Relaxed structures: PtGe2

One point defect at a time was put into PtGe2: Pt-on-Ge antisite; Pt interstitial. The perfect cell has 24 atoms. Its lattice was held, and the atoms relaxed.

A neutral Pt-on-Ge antisite in PtGe2 (Pnnm), 24-atom cell, relaxed in r2SCAN (VASP):
24
Lattice="-5.7612 0 -5.9424 5.7612 0 -5.9424 5.7612 -6.2153 0" pbc="T T T"
Pt 2.943 -3.133 -10.423
Ge 0.923 -2.313 -8.997
Pt -0.012 -0.017 -8.876
Ge 4.823 -3.931 -8.664
Pt 2.742 -3.045 -7.573
Ge 3.859 -0.789 -7.455
Ge 1.888 -5.41 -7.432
Ge 7.692 -5.437 -7.436
Ge -1.904 -0.786 -7.395
Ge -0.944 -3.899 -5.942
Pt 4.806 -3.774 -5.942
Ge 6.735 -2.365 -5.942
Ge 1.022 -2.338 -5.942
Pt 0.103 -0.049 -5.942
Pt 5.745 -0.007 -5.942
Ge 1.888 -5.41 -4.453
Ge -1.904 -0.786 -4.49
Ge 7.692 -5.437 -4.448
Ge 3.859 -0.789 -4.43
Pt 2.742 -3.045 -4.312
Ge 4.823 -3.931 -3.221
Pt -0.012 -0.017 -3.009
Ge 0.923 -2.313 -2.888
Pt 2.943 -3.133 -1.462

A neutral Pt interstitial in PtGe2 (Pnnm), 24-atom cell, relaxed in r2SCAN (VASP):
25
Lattice="-5.7612 0 -5.9424 5.7612 0 -5.9424 5.7612 -6.2153 0" pbc="T T T"
Pt 2.975 -3.125 -10.399
Ge 1.037 -2.309 -8.915
Pt 0.024 -0.057 -8.818
Ge 4.444 -4.195 -8.595
Ge 3.852 -0.761 -7.478
Ge 1.933 -5.377 -7.414
Ge 7.694 -5.377 -7.442
Ge -1.909 -0.761 -7.378
Pt 2.821 -3.024 -7.285
Ge -1.317 -4.195 -6.261
Pt 5.798 -6.136 -5.917
Ge 4.88 -3.85 -5.906
Ge 6.798 -2.309 -5.941
Ge 1.05 -2.111 -5.939
Ge 1.959 -5.592 -4.457
Ge 7.752 -5.43 -4.457
Pt 0.193 -3.843 -4.457
Pt 3.005 -3.092 -4.457
Ge -1.808 -0.843 -4.457
Ge 3.941 -0.81 -4.457
Pt 5.798 -6.136 -2.997
Ge 4.88 -3.85 -3.008
Ge 1.05 -2.111 -2.975
Pt 2.821 -3.024 -1.629
Pt 0.024 -0.057 -0.096
